Relaxed structures: FePt2Ni9

In FePt2Ni9, every Fe atom was replaced by Mn or Co. Each began in the structure of FePt2Ni9, and the atoms and the lattice relaxed within its symmetry.

FePt2Ni9 (P4/mmm), spin-polarized, relaxed in PBEsol (VASP):
{"group": "P4/mmm", "cell": {"a": 3.566, "c": 10.673}, "sites": [["Fe", "1a", 0, 0, 0], ["Ni", "1c", 0.5, 0.5, 0], ["Ni", "2e", 0, 0.5, 0.5], ["Ni", "2h", 0.5, 0.5, 0.3268], ["Ni", "4i", 0, 0.5, 0.1575], ["Pt", "2g", 0, 0, 0.3311]]}

MnPt2Ni9 (P4/mmm), spin-polarized, relaxed in PBEsol (VASP):
{"group": "P4/mmm", "cell": {"a": 3.57, "c": 10.726}, "sites": [["Mn", "1a", 0, 0, 0], ["Ni", "1c", 0.5, 0.5, 0], ["Ni", "2e", 0, 0.5, 0.5], ["Ni", "2h", 0.5, 0.5, 0.3284], ["Ni", "4i", 0, 0.5, 0.1607], ["Pt", "2g", 0, 0, 0.3322]]}
